Orthorhombic Rb3NaV2O7 from first principles

The starting structure is that of K3LiP2O7 (C2221), with P replaced by V, Li replaced by Na, and K replaced by Rb.

Method
VASP relaxed the atoms and the lattice in PBE+U, with PBE PAW potentials (O, Na_pv, V_pv, Rb_sv), a 520 eV cutoff, Gaussian smearing of 0.05 eV, U = 3.25 eV on V d and 4×4×2 k-points along the computed cell's own vectors. r2SCAN was run once at that geometry, with no U, from the same starting spins. The spins are collinear and spin–orbit coupling is left out, so no moment has an orbital part. An atom's moment is the part within a sphere round it, so the atoms' moments needn't add up to the cell's.

Computing times, on virtual CPUs of a shared Intel Xeon server
Method | k-points | Work | Runs | Total CPU time
PBE+U (VASP) | 4×4×2 | 1 cell of 26 atoms, relaxed | 4 | 3.3 h
r2SCAN (VASP) | 4×4×2 | 1 cell of 26 atoms, fixed geometry | 1 | 1.8 h
A total includes any relaxation, mostly from another method's geometry, and further runs for band edges, spin states, other properties or references, whose cells and meshes can differ.

The PBE+U formation energy is against the pure elements, each relaxed by the same method but with no U on V. It includes the fitted corrections of Wang et al. (2021) that the Materials Project uses: −0.687 eV for each O and −1.700 eV for each V. In a test on known compounds, such values lay typically 0.05 eV per atom from measured enthalpies, and over 0.18 in one case of ten. It doesn't show whether the crystal is stable against other compounds.

Structure
The crystal is orthorhombic (C2221). Its 26-atom cell in extended XYZ format, in Å:
26
Lattice="3.2932 -5.251 0 3.2932 5.251 0 0 0 14.8001" pbc="T T T"
O 1.294 -1.691 2.569
O 1.294 1.691 12.231
O 5.292 1.691 9.969
O 5.292 -1.691 4.831
O 5.573 0.994 1.95
O 5.573 -0.994 12.85
O 1.013 -0.994 9.35
O 1.013 0.994 5.45
O 3.074 1.851 0.907
O 3.074 -1.851 13.893
O 3.513 -1.851 8.307
O 3.513 1.851 6.493
O 3.293 1.201 3.7
O 3.293 -1.201 11.1
Na 3.293 5.129 3.7
Na 3.293 -5.129 11.1
V 4.146 1.927 2.241
V 4.146 -1.927 12.559
V 2.44 -1.927 9.641
V 2.44 1.927 5.159
Rb 0.917 0 0
Rb 5.67 0 7.4
Rb 4.07 -1.701 1.757
Rb 4.07 1.701 13.043
Rb 2.517 1.701 9.157
Rb 2.517 -1.701 5.643

Spin moments in μB, in the same order of atoms:
PBE+U: 0.00 0.00 0.00 0.00 0.00 0.00 0.00 0.00 0.00 0.00 0.00 0.00 0.00 0.00 0.00 0.00 0.00 0.00 0.00 0.00 0.00 0.00 0.00 0.00 0.00 0.00
r2SCAN: 0.00 0.00 0.00 0.00 0.00 0.00 0.00 0.00 0.00 0.00 0.00 0.00 0.00 0.00 0.00 0.00 0.00 0.00 0.00 0.00 0.00 0.00 0.00 0.00 0.00 0.00

Results
Net spin moment of the 26-atom cell: PBE+U gives 0.00 μB, r2SCAN gives 0.00 μB
Formation energy: PBE+U gives −2.369 eV/atom
Volume: PBE+U gives 19.69 Å³ per atom

In PBE+U the state given has no atom with a moment of 0.1 μB or more, and a gap at the computed k-points. Its spins started with sizes of 3 μB on V. The crystal was first relaxed from a start with parallel spins, and two other patterns of signs were then tried at that geometry. Both ended with much the same moments as the first. An order that wasn't tried may lie lower. The relaxation kept the symmetry of the atoms and their starting spins. Any distortions of under 0.02 Å were then averaged out.